Relaxed structures: Hg8SeTe7

In Hg8SeTe7, every Hg atom was replaced by Zn or Cd. Each began in the structure of Hg8SeTe7, and the atoms and the lattice relaxed within its symmetry.

Hg8SeTe7 (P-42m), relaxed in N12 (VASP):
{"group": "P-42m", "cell": {"a": 6.521, "c": 13.034}, "sites": [["Hg", "4n", 0.2418, 0.2418, 0.8807], ["Hg", "4n", 0.2509, 0.2509, 0.3729], ["Se", "1a", 0, 0, 0], ["Te", "1b", 0.5, 0.5, 0.5], ["Te", "1c", 0, 0, 0.5], ["Te", "1d", 0.5, 0.5, 0], ["Te", "4m", 0, 0.5, 0.246]]}

Zn8SeTe7 (P-42m), relaxed in N12 (VASP):
{"group": "P-42m", "cell": {"a": 6.035, "c": 12.059}, "sites": [["Se", "1a", 0, 0, 0], ["Te", "1b", 0.5, 0.5, 0.5], ["Te", "1c", 0, 0, 0.5], ["Te", "1d", 0.5, 0.5, 0], ["Te", "4m", 0, 0.5, 0.2455], ["Zn", "4n", 0.2396, 0.2396, 0.8817], ["Zn", "4n", 0.2513, 0.2513, 0.3727]]}

Zn8SeTe7 (P-42m), relaxed in r2SCAN (our DFT code):
{"group": "P-42m", "cell": {"a": 6.061, "c": 12.107}, "sites": [["Se", "1a", 0, 0, 0], ["Te", "1b", 0.5, 0.5, 0.5], ["Te", "1c", 0, 0, 0.5], ["Te", "1d", 0.5, 0.5, 0], ["Te", "4m", 0, 0.5, 0.2453], ["Zn", "4n", 0.2394, 0.2394, 0.882], ["Zn", "4n", 0.2514, 0.2514, 0.3726]]}

Cd8SeTe7 (P-42m), relaxed in N12 (VASP):
{"group": "P-42m", "cell": {"a": 6.471, "c": 12.93}, "sites": [["Cd", "4n", 0.2406, 0.2406, 0.8815], ["Cd", "4n", 0.2511, 0.2511, 0.3727], ["Se", "1a", 0, 0, 0], ["Te", "1b", 0.5, 0.5, 0.5], ["Te", "1c", 0, 0, 0.5], ["Te", "1d", 0.5, 0.5, 0], ["Te", "4m", 0, 0.5, 0.2455]]}

Cd8SeTe7 (P-42m), relaxed in r2SCAN (our DFT code):
{"group": "P-42m", "cell": {"a": 6.507, "c": 12.999}, "sites": [["Cd", "4n", 0.2401, 0.2401, 0.8818], ["Cd", "4n", 0.2511, 0.2511, 0.3726], ["Se", "1a", 0, 0, 0], ["Te", "1b", 0.5, 0.5, 0.5], ["Te", "1c", 0, 0, 0.5], ["Te", "1d", 0.5, 0.5, 0], ["Te", "4m", 0, 0.5, 0.2453]]}

Cd8SeTe7 (P-42m), held on the lattice of Hg8SeTe7, relaxed in PBEsol (our DFT code):
{"group": "P-42m", "cell": {"a": 6.465, "c": 12.922}, "sites": [["Cd", "4n", 0.2403, 0.2403, 0.8817], ["Cd", "4n", 0.251, 0.251, 0.3726], ["Se", "1a", 0, 0, 0], ["Te", "1b", 0.5, 0.5, 0.5], ["Te", "1c", 0, 0, 0.5], ["Te", "1d", 0.5, 0.5, 0], ["Te", "4m", 0, 0.5, 0.2454]]}

Cd8SeTe7 (P-42m), held on the lattice of Hg8SeTe7, relaxed in N12 (VASP):
{"group": "P-42m", "cell": {"a": 6.522, "c": 13.033}, "sites": [["Cd", "4n", 0.2407, 0.2407, 0.8814], ["Cd", "4n", 0.2511, 0.2511, 0.3727], ["Se", "1a", 0, 0, 0], ["Te", "1b", 0.5, 0.5, 0.5], ["Te", "1c", 0, 0, 0.5], ["Te", "1d", 0.5, 0.5, 0], ["Te", "4m", 0, 0.5, 0.2456]]}

Cd8SeTe7 (P-42m), held on the lattice of Hg8SeTe7, relaxed in r2SCAN (our DFT code):
{"group": "P-42m", "cell": {"a": 6.528, "c": 13.039}, "sites": [["Cd", "4n", 0.2402, 0.2402, 0.8818], ["Cd", "4n", 0.2511, 0.2511, 0.3726], ["Se", "1a", 0, 0, 0], ["Te", "1b", 0.5, 0.5, 0.5], ["Te", "1c", 0, 0, 0.5], ["Te", "1d", 0.5, 0.5, 0], ["Te", "4m", 0, 0.5, 0.2453]]}
